Relaxed structures: Ta2Ni

In Ta2Ni, every Ni atom was replaced by Cu, Pd or Pt. Each began in the structure of Ta2Ni, and the atoms and the lattice relaxed within its symmetry.

Ta2Ni (I4/mcm), relaxed in optB86b-vdW (VASP):
{"group": "I4/mcm", "cell": {"a": 6.194, "c": 4.834}, "sites": [["Ni", "4a", 0, 0, 0.25], ["Ta", "8h", 0.1586, 0.3414, 0.5]]}

Ta2Ni (I4/mcm), relaxed in MS-PBEl (VASP):
{"group": "I4/mcm", "cell": {"a": 6.172, "c": 4.818}, "sites": [["Ni", "4a", 0, 0, 0.25], ["Ta", "8h", 0.1589, 0.3411, 0.5]]}

Ta2Cu (I4/mcm), relaxed in PBEsol (our DFT code):
{"group": "I4/mcm", "cell": {"a": 6.263, "c": 4.769}, "sites": [["Cu", "4a", 0, 0, 0.25], ["Ta", "8h", 0.1558, 0.3442, 0.5]]}

Ta2Cu (I4/mcm), relaxed in optB86b-vdW (VASP):
{"group": "I4/mcm", "cell": {"a": 6.304, "c": 4.789}, "sites": [["Cu", "4a", 0, 0, 0.25], ["Ta", "8h", 0.1555, 0.3445, 0.5]]}

Ta2Cu (I4/mcm), relaxed in MS-PBEl (VASP):
{"group": "I4/mcm", "cell": {"a": 6.28, "c": 4.767}, "sites": [["Cu", "4a", 0, 0, 0.25], ["Ta", "8h", 0.1557, 0.3443, 0.5]]}

Ta2Cu (I4/mcm), relaxed in r2SCAN+rVV10 (our DFT code):
{"group": "I4/mcm", "cell": {"a": 6.276, "c": 4.784}, "sites": [["Cu", "4a", 0, 0, 0.25], ["Ta", "8h", 0.1558, 0.3442, 0.5]]}

Ta2Pd (I4/mcm), relaxed in optB86b-vdW (VASP):
{"group": "I4/mcm", "cell": {"a": 6.386, "c": 5.076}, "sites": [["Pd", "4a", 0, 0, 0.25], ["Ta", "8h", 0.1532, 0.3468, 0.5]]}

Ta2Pt (I4/mcm), relaxed in optB86b-vdW (VASP):
{"group": "I4/mcm", "cell": {"a": 6.393, "c": 5.158}, "sites": [["Pt", "4a", 0, 0, 0.25], ["Ta", "8h", 0.1538, 0.3462, 0.5]]}

Ta2Pt (I4/mcm), relaxed in MS-PBEl (VASP):
{"group": "I4/mcm", "cell": {"a": 6.369, "c": 5.124}, "sites": [["Pt", "4a", 0, 0, 0.25], ["Ta", "8h", 0.1545, 0.3455, 0.5]]}

Ta2Pt (I4/mcm), relaxed in r2SCAN+rVV10 (our DFT code):
{"group": "I4/mcm", "cell": {"a": 6.372, "c": 5.147}, "sites": [["Pt", "4a", 0, 0, 0.25], ["Ta", "8h", 0.1544, 0.3456, 0.5]]}

Ta2Pd (I4/mcm), held on the lattice of Ta2Ni, relaxed in optB86b-vdW (VASP):
{"group": "I4/mcm", "cell": {"a": 6.194, "c": 4.834}, "sites": [["Pd", "4a", 0, 0, 0.25], ["Ta", "8h", 0.1524, 0.3476, 0.5]]}

Ta2Pd (I4/mcm), held on the lattice of Ta2Ni, relaxed in MS-PBEl (VASP):
{"group": "I4/mcm", "cell": {"a": 6.172, "c": 4.818}, "sites": [["Pd", "4a", 0, 0, 0.25], ["Ta", "8h", 0.1528, 0.3472, 0.5]]}

Ta2Pd (I4/mcm), held on the lattice of Ta2Ni, relaxed in r2SCAN+rVV10 (our DFT code):
{"group": "I4/mcm", "cell": {"a": 6.171, "c": 4.828}, "sites": [["Pd", "4a", 0, 0, 0.25], ["Ta", "8h", 0.1528, 0.3472, 0.5]]}
